Relaxed structures: Al3NAs2

In Al3NAs2, every As atom was replaced by P or Sb. Each began in the structure of Al3NAs2, and the atoms and the lattice relaxed within its symmetry.

Al3NAs2 (P3m1), unstable to distortion according to a learned potential, relaxed in r2SCAN (VASP):
{"group": "P3m1", "cell": {"a": 3.715, "c": 9.197}, "sites": [["Al", "1a", 0, 0, 0.0413], ["Al", "1b", "1/3", "2/3", 0.2995], ["Al", "1c", "2/3", "1/3", 0.6684], ["As", "1b", "1/3", "2/3", 0.5626], ["As", "1c", "2/3", "1/3", 0.9322], ["N", "1a", 0, 0, 0.2461]]}

Al3NAs2 (P3m1), unstable to distortion according to a learned potential, relaxed in PBE (VASP):
{"group": "P3m1", "cell": {"a": 3.747, "c": 9.298}, "sites": [["Al", "1a", 0, 0, 0.0426], ["Al", "1b", "1/3", "2/3", 0.2981], ["Al", "1c", "2/3", "1/3", 0.6685], ["As", "1b", "1/3", "2/3", 0.562], ["As", "1c", "2/3", "1/3", 0.9322], ["N", "1a", 0, 0, 0.2465]]}

Al3NSb2 (P3m1), unstable to distortion according to a learned potential, relaxed in r2SCAN (VASP):
{"group": "P3m1", "cell": {"a": 3.96, "c": 9.941}, "sites": [["Al", "1a", 0, 0, 0.0574], ["Al", "1b", "1/3", "2/3", 0.2879], ["Al", "1c", "2/3", "1/3", 0.6702], ["N", "1a", 0, 0, 0.2446], ["Sb", "1b", "1/3", "2/3", 0.555], ["Sb", "1c", "2/3", "1/3", 0.935]]}

Al3NSb2 (P3m1), held on the lattice of Al3NAs2, relaxed in r2SCAN (VASP):
{"group": "P3m1", "cell": {"a": 3.715, "c": 9.199}, "sites": [["Al", "1a", 0, 0, 0.0644], ["Al", "1b", "1/3", "2/3", 0.2767], ["Al", "1c", "2/3", "1/3", 0.6701], ["N", "1a", 0, 0, 0.2597], ["Sb", "1b", "1/3", "2/3", 0.5452], ["Sb", "1c", "2/3", "1/3", 0.934]]}

Al3NSb2 (P3m1), held on the lattice of Al3NAs2, relaxed in PBE (VASP):
{"group": "P3m1", "cell": {"a": 3.748, "c": 9.294}, "sites": [["Al", "1a", 0, 0, 0.0666], ["Al", "1b", "1/3", "2/3", 0.2741], ["Al", "1c", "2/3", "1/3", 0.6703], ["N", "1a", 0, 0, 0.2615], ["Sb", "1b", "1/3", "2/3", 0.5433], ["Sb", "1c", "2/3", "1/3", 0.9342]]}
